Relaxed structures from a DFT study of Al on B's site in BP (F-43m); neutral

They can include metastable forms, forms that only their symmetry keeps from distorting, and reference structures, such as a clean host or a free molecule. Many lattices were held, and may come from another functional.

A supercell with the defect (1 Al, 31 B and 32 P atoms), relaxed in r2SCAN:
64
Lattice="0 9.0641 0 -9.0641 0 0 0 0 9.0641" pbc="T T T"
B -6.757 2.307 0.002
B -2.305 6.759 0.002
P -3.404 1.132 1.134
P -5.646 3.418 1.13
P -1.134 3.401 1.134
P -3.421 5.643 1.13
P -7.932 5.66 1.134
P -5.663 7.93 1.134
P -7.796 1.268 1.27
P -1.27 7.794 1.27
B -6.757 0.004 2.305
B -9.06 2.307 2.305
B -4.53 2.268 2.265
B -6.796 4.535 2.265
B -2.265 4.532 2.265
B -4.532 6.799 2.265
B -0.001 6.759 2.305
B -2.305 9.063 2.305
P -5.646 1.127 3.421
P -1.134 1.132 3.404
P -7.937 3.418 3.421
P -3.399 3.397 3.399
P -1.13 5.643 3.421
P -5.667 5.665 3.399
P -7.932 7.93 3.404
P -3.421 7.934 3.421
B -9.063 0.001 4.531
B -4.531 0.001 4.531
B -6.796 2.268 4.532
B -2.265 2.268 4.53
B -9.063 4.533 4.531
B -4.531 4.533 4.531
B -6.796 6.799 4.53
B -2.265 6.799 4.532
P -3.421 1.127 5.646
P -1.13 3.418 5.646
P -7.937 5.643 5.646
P -5.646 7.934 5.646
P -7.932 1.132 5.663
P -5.667 3.397 5.667
P -3.399 5.665 5.667
P -1.134 7.93 5.663
B -2.305 0.004 6.757
B -4.532 2.268 6.796
B -0.001 2.307 6.757
B -6.796 4.532 6.796
B -2.265 4.535 6.796
B -9.06 6.759 6.757
B -4.53 6.799 6.796
B -6.757 9.063 6.757
P -1.271 1.268 7.796
P -7.796 7.794 7.796
P -5.663 1.132 7.932
P -7.932 3.401 7.932
P -3.421 3.418 7.937
P -5.646 5.643 7.937
P -1.134 5.66 7.932
P -3.404 7.93 7.932
Al -9.063 0.001 9.062
B -4.531 0.001 9.063
B -2.305 2.307 9.06
B -9.063 4.533 9.063
B -4.531 4.533 9.063
B -6.757 6.759 9.06

A supercell with the defect (1 Al, 107 B and 108 P atoms), relaxed in r2SCAN:
216
Lattice="0 13.5962 0 -13.5962 0 0 0 0 13.5962" pbc="T T T"
B -9.059 0 0
B -4.537 0 0
Al 0 0 0
B -11.283 2.313 0.002
B -6.798 2.268 0
B 0 4.537 0
B -9.045 4.551 0.001
B -4.551 4.552 -0.001
B -11.328 6.798 0
B -6.798 6.798 0
B -2.268 6.798 0
B -9.045 9.045 -0.001
B -4.551 9.045 0.001
B 0 9.059 0
B -6.798 11.329 0
B -2.313 11.283 0.003
P -7.929 1.134 1.135
P -3.407 1.133 1.134
P -10.165 3.431 1.132
P -5.668 3.403 1.134
P -1.134 3.407 1.134
P -12.462 5.667 1.135
P -7.923 5.673 1.134
P -3.403 5.668 1.134
P -10.193 7.928 1.134
P -5.674 7.923 1.134
P -1.135 7.928 1.135
P -12.463 10.189 1.134
P -7.928 10.193 1.134
P -3.431 10.165 1.132
P -10.189 12.462 1.134
P -5.668 12.462 1.135
P -12.322 1.274 1.274
P -1.275 12.321 1.275
B -11.283 0.003 2.313
B -6.798 0 2.268
B -13.593 2.313 2.313
B -9.056 2.27 2.27
B -4.535 2.268 2.267
B -11.326 4.54 2.27
B -6.797 4.535 2.268
B -2.267 4.536 2.267
B -9.061 6.799 2.268
B -4.534 6.798 2.268
B 0 6.798 2.268
B -11.328 9.061 2.267
B -6.798 9.062 2.268
B -2.27 9.057 2.27
B -9.06 11.329 2.267
B -4.54 11.327 2.27
B -0.003 11.283 2.313
B -2.313 13.593 2.313
P -10.165 1.131 3.431
P -5.669 1.133 3.403
P -1.134 1.133 3.407
P -12.465 3.431 3.431
P -7.928 3.402 3.403
P -3.399 3.399 3.399
P -10.194 5.668 3.403
P -5.665 5.665 3.401
P -1.134 5.668 3.403
P -12.463 7.928 3.403
P -7.932 7.931 3.401
P -3.403 7.927 3.403
P -10.197 10.197 3.399
P -5.669 10.194 3.403
P -1.132 10.165 3.431
P -12.463 12.462 3.407
P -7.928 12.462 3.403
P -3.431 12.464 3.431
B 0 0 4.537
B -11.326 2.27 4.54
B -6.797 2.268 4.534
B -2.267 2.268 4.535
B -9.063 4.534 4.533
B -4.532 4.533 4.532
B -11.328 6.799 4.534
B -6.798 6.798 4.533
B -2.268 6.798 4.534
B -9.064 9.064 4.532
B -4.533 9.063 4.533
B -11.328 11.329 4.535
B -6.798 11.328 4.534
B -2.27 11.327 4.54
B -9.045 0.001 4.551
B -4.551 -0.001 4.551
B 0.001 4.552 4.551
B -0.001 9.045 4.551
P -12.462 1.134 5.668
P -7.923 1.134 5.674
P -3.403 1.133 5.669
P -10.194 3.402 5.669
P -5.665 3.4 5.665
P -1.134 3.403 5.668
P -12.463 5.673 5.674
P -7.931 5.666 5.666
P -3.401 5.665 5.665
P -10.196 7.931 5.665
P -5.666 7.93 5.666
P -1.134 7.923 5.674
P -12.463 10.193 5.669
P -7.932 10.195 5.665
P -3.403 10.194 5.669
P -10.193 12.462 5.668
P -5.674 12.462 5.674
P -1.135 12.462 5.668
B -11.328 0 6.798
B -6.798 0 6.798
B -2.268 0 6.798
B -9.061 2.268 6.799
B -4.534 2.268 6.797
B 0 2.268 6.798
B -11.328 4.535 6.799
B -6.798 4.533 6.798
B -2.268 4.535 6.797
B -9.063 6.798 6.798
B -4.533 6.798 6.798
B 0 6.798 6.798
B -11.328 9.062 6.797
B -6.798 9.064 6.798
B -2.268 9.062 6.798
B -9.061 11.328 6.797
B -4.534 11.328 6.798
B 0 11.329 6.798
P -10.193 1.133 7.928
P -5.674 1.134 7.923
P -1.135 1.134 7.929
P -12.463 3.403 7.928
P -7.932 3.4 7.932
P -3.403 3.402 7.928
P -10.196 5.665 7.932
P -5.666 5.666 7.931
P -1.134 5.673 7.923
P -12.463 7.923 7.923
P -7.931 7.93 7.931
P -3.401 7.931 7.932
P -10.194 10.194 7.928
P -5.665 10.195 7.932
P -1.134 10.193 7.928
P -12.462 12.461 7.929
P -7.923 12.462 7.923
P -3.403 12.462 7.928
B -9.045 -0.001 9.045
B -4.551 0.001 9.045
B -0.001 4.551 9.045
B 0.001 9.045 9.045
B 0 0 9.059
B -11.328 2.268 9.06
B -6.799 2.268 9.061
B -2.27 2.27 9.056
B -9.064 4.532 9.064
B -4.533 4.534 9.063
B -11.328 6.798 9.061
B -6.798 6.798 9.063
B -2.268 6.799 9.061
B -9.063 9.063 9.063
B -4.532 9.064 9.064
B -11.326 11.327 9.056
B -6.797 11.328 9.061
B -2.267 11.329 9.06
P -12.463 1.133 10.189
P -7.928 1.133 10.193
P -3.431 1.131 10.165
P -10.197 3.399 10.197
P -5.669 3.402 10.194
P -1.132 3.431 10.165
P -12.463 5.668 10.193
P -7.932 5.665 10.196
P -3.403 5.668 10.194
P -10.194 7.927 10.194
P -5.665 7.931 10.196
P -1.134 7.928 10.193
P -12.465 10.165 10.165
P -7.928 10.194 10.194
P -3.399 10.197 10.197
P -10.165 12.464 10.165
P -5.668 12.462 10.193
P -1.134 12.462 10.189
B -6.798 0 11.328
B -2.313 0.003 11.283
B -9.06 2.268 11.328
B -4.54 2.27 11.326
B -0.002 2.313 11.283
B -11.328 4.536 11.328
B -6.799 4.535 11.328
B -2.27 4.54 11.326
B -9.061 6.798 11.328
B -4.534 6.799 11.328
B 0 6.798 11.328
B -11.326 9.056 11.326
B -6.797 9.062 11.328
B -2.267 9.061 11.328
B -13.593 11.283 11.283
B -9.056 11.327 11.326
B -4.535 11.329 11.328
B -11.283 13.594 11.283
P -1.274 1.274 12.322
P -12.322 12.322 12.322
P -10.189 1.133 12.463
P -5.668 1.134 12.462
P -12.463 3.407 12.463
P -7.928 3.403 12.463
P -3.431 3.431 12.465
P -10.193 5.668 12.463
P -5.674 5.673 12.463
P -1.135 5.667 12.462
P -12.462 7.928 12.462
P -7.923 7.923 12.463
P -3.403 7.928 12.463
P -10.165 10.165 12.465
P -5.669 10.193 12.463
P -1.134 10.189 12.463
P -7.929 12.461 12.462
P -3.407 12.462 12.463
B -2.313 2.313 13.593
B -11.283 11.283 13.593

A supercell with the defect (1 Al, 31 B and 32 P atoms), relaxed in HSE06 with r2SCAN's correction to the forces for the k-mesh:
64
Lattice="0 9.0329 0 -9.0329 0 0 0 0 9.0329" pbc="T T T"
B -6.733 2.3 0
B -2.297 6.736 0
P -3.392 1.128 1.13
P -5.626 3.407 1.126
P -1.13 3.389 1.13
P -7.905 5.641 1.13
P -3.41 5.623 1.126
P -5.644 7.903 1.13
P -7.767 1.266 1.269
P -1.27 7.763 1.27
B -6.733 0.003 2.297
B -2.297 0 2.297
B -9.03 2.3 2.297
B -4.514 2.26 2.257
B -6.773 4.519 2.257
B -2.257 4.517 2.257
B 0 6.736 2.297
B -4.516 6.776 2.257
P -5.626 1.124 3.409
P -1.13 1.128 3.392
P -7.909 3.407 3.409
P -3.388 3.385 3.388
P -5.648 5.645 3.388
P -1.126 5.623 3.41
P -7.905 7.903 3.392
P -3.41 7.907 3.41
B -9.032 0.001 4.515
B -4.515 0.001 4.515
B -6.773 2.26 4.516
B -2.257 2.26 4.514
B -9.031 4.518 4.515
B -4.515 4.518 4.515
B -6.773 6.776 4.514
B -2.257 6.776 4.516
P -7.905 1.128 5.644
P -3.41 1.123 5.626
P -5.648 3.385 5.648
P -1.126 3.407 5.626
P -7.909 5.623 5.626
P -3.388 5.645 5.648
P -5.626 7.907 5.626
P -1.13 7.903 5.644
B -6.733 0 6.733
B -2.297 0.003 6.733
B 0 2.3 6.733
B -9.03 6.736 6.733
B -4.516 2.26 6.773
B -6.773 4.517 6.773
B -2.257 4.519 6.773
B -4.514 6.776 6.773
P -1.269 1.267 7.766
P -7.766 7.764 7.766
P -5.644 1.128 7.905
P -7.905 3.389 7.905
P -3.409 3.407 7.909
P -5.626 5.623 7.909
P -1.13 5.641 7.905
P -3.392 7.903 7.905
B -4.515 0.001 9.032
Al 0.001 0.001 9.032
B -2.297 2.3 9.03
B -9.032 4.518 9.032
B -4.515 4.518 9.031
B -6.733 6.736 9.03

A supercell with the defect (1 Al, 31 B and 32 P atoms), relaxed in PBEsol with r2SCAN's correction to the forces for the k-mesh:
64
Lattice="0 9.0421 0 -9.0421 0 0 0 0 9.0421" pbc="T T T"
Al 0 0 0
B -2.3 6.742 -0.001
P -3.395 1.129 1.132
P -5.632 3.411 1.127
P -1.132 3.393 1.132
P -7.913 5.647 1.132
P -3.413 5.629 1.128
P -5.65 7.911 1.132
P -7.771 1.271 1.272
P -1.275 7.767 1.275
B -6.74 0.002 2.3
B -2.3 0.001 2.3
B -9.04 2.302 2.3
B -4.519 2.262 2.26
B -6.78 4.523 2.26
B -2.26 4.522 2.26
B 0.001 6.742 2.3
B -4.52 6.782 2.26
P -5.632 1.124 3.413
P -1.131 1.129 3.395
P -7.918 3.411 3.413
P -3.391 3.389 3.391
P -1.128 5.629 3.413
P -5.654 5.651 3.391
P -7.913 7.911 3.395
P -3.413 7.915 3.413
B -9.041 0.001 4.52
B -4.52 0.001 4.52
B -6.78 2.262 4.52
B -2.26 2.262 4.519
B -9.041 4.522 4.52
B -4.52 4.522 4.52
B -6.78 6.783 4.519
B -2.26 6.782 4.52
P -7.913 1.129 5.649
P -3.413 1.124 5.632
P -1.127 3.411 5.631
P -7.918 5.629 5.632
P -5.631 7.915 5.631
P -1.132 7.91 5.65
P -5.653 3.389 5.654
P -3.391 5.651 5.654
B -6.739 0.001 6.739
B -2.3 0.002 6.74
B -9.041 2.303 6.739
B -9.04 6.742 6.74
B -4.52 2.262 6.78
B -6.78 4.522 6.78
B -2.259 4.523 6.78
B -4.519 6.783 6.78
P -1.273 1.271 7.771
P -7.771 7.769 7.771
P -5.649 1.129 7.913
P -7.913 3.393 7.913
P -3.413 3.411 7.918
P -5.632 5.629 7.918
P -1.131 5.647 7.913
P -3.395 7.911 7.913
B -4.52 0.001 9.041
B -6.739 2.303 9.041
B -2.3 2.303 9.04
B -9.041 4.522 9.041
B -4.52 4.522 9.041
B -6.74 6.742 9.04
